Relaxed structures: HfSnO4

In HfSnO4, one Hf atom in 4 (site 2 of 2) was replaced by La or Bi. All runs used one cell of 24 atoms, in which the atoms and the lattice relaxed.

HfSnO4 (Pmmm), relaxed in r2SCAN+rVV10:
{"group": "Pmmm", "cell": {"a": 3.202, "b": 6.775, "c": 6.783}, "sites": [["Hf", "1d", 0.5, 0, 0.5], ["Hf", "1g", 0, 0.5, 0.5], ["O", "2o", 0.5, 0.1947, 0], ["O", "2p", 0.5, 0.3055, 0.5], ["O", "2q", 0, 0, 0.3036], ["O", "2r", 0, 0.5, 0.1933], ["Sn", "1a", 0, 0, 0], ["Sn", "1f", 0.5, 0.5, 0]]}

La substituting for Hf (site 2 of 2) in HfSnO4 (Pmmm), 1 in 4, spin-polarized, relaxed in r2SCAN:
{"group": "Cmmm", "cell": {"a": 6.563, "b": 13.901, "c": 6.878}, "sites": [["Hf", "2c", 0, 0.5, 0.5], ["Hf", "4g", 0.2479, 0.5, 0], ["La", "2d", 0, 0, 0.5], ["O", "4i", 0, 0.0963, 0], ["O", "4i", 0, 0.3998, 0], ["O", "4j", 0, 0.1653, 0.5], ["O", "4j", 0, 0.3477, 0.5], ["O", "8m", 0.25, 0.25, 0.1919], ["O", "8o", 0.2208, 0.5, 0.2923], ["Sn", "4f", 0.25, 0.25, 0.5], ["Sn", "4i", 0, 0.2488, 0]]}

La substituting for Hf (site 2 of 2) in HfSnO4 (Pmmm), 1 in 4, spin-polarized, relaxed in PBEsol:
{"group": "Cmmm", "cell": {"a": 6.558, "b": 13.89, "c": 6.875}, "sites": [["Hf", "2c", 0, 0.5, 0.5], ["Hf", "4g", 0.2474, 0.5, 0], ["La", "2d", 0, 0, 0.5], ["O", "4i", 0, 0.096, 0], ["O", "4i", 0, 0.4005, 0], ["O", "4j", 0, 0.1646, 0.5], ["O", "4j", 0, 0.3479, 0.5], ["O", "8m", 0.25, 0.25, 0.192], ["O", "8o", 0.2217, 0.5, 0.2934], ["Sn", "4f", 0.25, 0.25, 0.5], ["Sn", "4i", 0, 0.2492, 0]]}

La substituting for Hf (site 2 of 2) in HfSnO4 (Pmmm), 1 in 4, spin-polarized, relaxed in r2SCAN+rVV10:
{"group": "Cmmm", "cell": {"a": 6.557, "b": 13.851, "c": 6.856}, "sites": [["Hf", "2c", 0, 0.5, 0.5], ["Hf", "4g", 0.248, 0.5, 0], ["La", "2d", 0, 0, 0.5], ["O", "4i", 0, 0.0965, 0], ["O", "4i", 0, 0.3998, 0], ["O", "4j", 0, 0.1652, 0.5], ["O", "4j", 0, 0.3477, 0.5], ["O", "8m", 0.25, 0.25, 0.1921], ["O", "8o", 0.2209, 0.5, 0.2924], ["Sn", "4f", 0.25, 0.25, 0.5], ["Sn", "4i", 0, 0.2488, 0]]}

Bi substituting for Hf (site 2 of 2) in HfSnO4 (Pmmm), 1 in 4, spin-polarized, relaxed in r2SCAN:
{"group": "Cmmm", "cell": {"a": 6.486, "b": 13.702, "c": 6.852}, "sites": [["Bi", "2d", 0, 0, 0.5], ["Hf", "2c", 0, 0.5, 0.5], ["Hf", "4g", 0.2485, 0.5, 0], ["O", "4i", 0, 0.0971, 0], ["O", "4i", 0, 0.4017, 0], ["O", "4j", 0, 0.1586, 0.5], ["O", "4j", 0, 0.3464, 0.5], ["O", "8m", 0.25, 0.25, 0.1938], ["O", "8o", 0.2364, 0.5, 0.3003], ["Sn", "4f", 0.25, 0.25, 0.5], ["Sn", "4i", 0, 0.2501, 0]]}

Bi substituting for Hf (site 2 of 2) in HfSnO4 (Pmmm), 1 in 4, spin-polarized, relaxed in PBEsol:
{"group": "Cmmm", "cell": {"a": 6.486, "b": 13.715, "c": 6.857}, "sites": [["Bi", "2d", 0, 0, 0.5], ["Hf", "2c", 0, 0.5, 0.5], ["Hf", "4g", 0.2485, 0.5, 0], ["O", "4i", 0, 0.0965, 0], ["O", "4i", 0, 0.4023, 0], ["O", "4j", 0, 0.1584, 0.5], ["O", "4j", 0, 0.3468, 0.5], ["O", "8m", 0.25, 0.25, 0.1936], ["O", "8o", 0.2361, 0.5, 0.3003], ["Sn", "4f", 0.25, 0.25, 0.5], ["Sn", "4i", 0, 0.2501, 0]]}

Bi substituting for Hf (site 2 of 2) in HfSnO4 (Pmmm), 1 in 4, spin-polarized, relaxed in r2SCAN+rVV10:
{"group": "Cmmm", "cell": {"a": 6.48, "b": 13.658, "c": 6.83}, "sites": [["Bi", "2d", 0, 0, 0.5], ["Hf", "2c", 0, 0.5, 0.5], ["Hf", "4g", 0.2485, 0.5, 0], ["O", "4i", 0, 0.0972, 0], ["O", "4i", 0, 0.4016, 0], ["O", "4j", 0, 0.1584, 0.5], ["O", "4j", 0, 0.3465, 0.5], ["O", "8m", 0.25, 0.25, 0.1939], ["O", "8o", 0.2366, 0.5, 0.3003], ["Sn", "4f", 0.25, 0.25, 0.5], ["Sn", "4i", 0, 0.2501, 0]]}
